Relaxed structures: NbGa3

Films of NbGa3 with (100) faces were cut to different thicknesses. Each has the bulk's composition, and bare surfaces. The in-plane lattice was held at the bulk's, and all atoms relaxed.

NbGa3 (I4/mmm), relaxed in PBEsol (GPAW):
{"group": "I4/mmm", "cell": {"a": 3.781, "c": 8.688}, "sites": [["Ga", "2b", 0, 0, 0.5], ["Ga", "4d", 0, 0.5, 0.25], ["Nb", "2a", 0, 0, 0]]}

The (100) surface of NbGa3 (I4/mmm), 3.8 Å film, relaxed in PBEsol (GPAW):
8
Lattice="8.6885 0 0 0 3.781 0 0 0 14.8863" pbc="T T F"
Ga 0 1.89 6.358
Ga 2.325 0 6.552
Ga 6.363 0 6.552
Nb 4.344 1.89 6.809
Nb 0 0 8.077
Ga 2.019 1.89 8.334
Ga 6.67 1.89 8.334
Ga 4.344 0 8.529

The (100) surface of NbGa3 (I4/mmm), 5.7 Å film, relaxed in PBEsol (GPAW):
12
Lattice="8.6885 0 0 0 3.781 0 0 0 16.7726" pbc="T T F"
Ga 2.294 0 6.444
Ga 6.394 0 6.444
Ga 0 1.89 6.478
Nb 4.344 1.89 6.607
Nb 0 0 8.386
Ga 4.344 0 8.386
Ga 2.134 1.89 8.386
Ga 6.555 1.89 8.386
Nb 4.344 1.89 10.166
Ga 2.294 0 10.328
Ga 6.394 0 10.328
Ga 0 1.89 10.295

The (100) surface of NbGa3 (I4/mmm), 7.5 Å film, relaxed in PBEsol (GPAW):
16
Lattice="8.6885 0 0 0 3.781 0 0 0 18.6589" pbc="T T F"
Ga 0 1.89 6.349
Ga 2.291 0 6.455
Ga 6.398 0 6.455
Nb 4.344 1.89 6.678
Nb 0 0 8.346
Ga 2.126 1.89 8.334
Ga 6.563 1.89 8.334
Ga 4.344 0 8.478
Ga 0 1.89 10.181
Ga 2.219 0 10.325
Ga 6.47 0 10.325
Nb 4.344 1.89 10.313
Nb 0 0 11.981
Ga 2.053 1.89 12.204
Ga 6.635 1.89 12.204
Ga 4.344 0 12.31

The (100) surface of NbGa3 (I4/mmm), 9.4 Å film, relaxed in PBEsol (GPAW):
20
Lattice="8.6885 0 0 0 3.781 0 0 0 20.5452" pbc="T T F"
Ga 2.288 0 6.427
Ga 6.4 0 6.427
Ga 0 1.89 6.403
Nb 4.344 1.89 6.65
Ga 2.129 1.89 8.316
Ga 6.559 1.89 8.316
Nb 0 0 8.401
Ga 4.344 0 8.424
Ga 2.183 0 10.273
Ga 6.505 0 10.273
Ga 0 1.89 10.273
Nb 4.344 1.89 10.273
Nb 0 0 12.144
Ga 4.344 0 12.121
Ga 2.129 1.89 12.229
Ga 6.559 1.89 12.229
Nb 4.344 1.89 13.895
Ga 2.288 0 14.119
Ga 6.4 0 14.119
Ga 0 1.89 14.142
